Orthorhombic CsRb4I4Cl from first principles

This crystal was built from CsRb4I5 (Immm) by replacing 20% of the I by Cl in an ordered pattern.

Method
HSE06: hybrid DFT, gave the structure
r2SCAN: meta-GGA DFT, relaxed for itself
PET-OMAD-S: machine-learned potential, relaxed for itself

Computing times, on virtual CPUs of a shared AMD EPYC server
Method | k-points | One run
HSE06 | 5×5×5 | 70 s on 8 CPUs
r2SCAN | 5×5×5 | 2.4 min on 1 CPU
r2SCAN+D3(BJ)-ATM | 5×5×5 | 87 s on 2 CPUs
PET-OMAD-S | n/a | under 1 s on 1 CPU
One run is the wall time to compute the 10-atom cell from scratch, at fixed geometry with those k-points, plus any analysis of its bands, orbitals and charges, which differs between methods.

Spin-orbit coupling is left out of the properties listed below, though the crystal holds I. The formation energy's elemental references include the I2 molecule.

Structure
Orthorhombic, Immm (No. 71), with a = 5.194 Å, b = 7.357 Å, c = 26.148 Å
Rb 4i (0, 0, 0.2052), 4i (0, 0, 0.4104)
Cl 2d (0, 1/2, 0)
I 4j (1/2, 0, 0.1050), 4j (0, 1/2, 0.1935)
Cs 2a (0, 0, 0)

Cs has 2 Cl at 3.68 and 4 I at 3.78 Å.

Properties
Property | Method and value
Band gap (eV) | HSE06 gives 4.77, r2SCAN gives 4.38
Formation energy (eV/atom) | HSE06 gives −1.777, r2SCAN gives −1.918, PET-OMAD-S gives −1.676
Volume per atom (Å³) | HSE06 gives 49.96, r2SCAN gives 49.03, PET-OMAD-S gives 46.82
Bulk modulus (GPa) | PET-OMAD-S gives 11
Harmonic-mean electron mass (m_e) | r2SCAN gives 0.372
Harmonic-mean hole mass (m_e) | r2SCAN gives 1.43

In HSE06 the gap is direct.

Stability
At 0 K, HSE06 finds no imaginary vibration at the zone centre, though PBEsol in a DFT program finds a vibration that is very soft or unstable. Its HSE06 energy of mixing from CsRb4I5 and CsRb4Cl5 in the Immm structure is +13 meV/atom.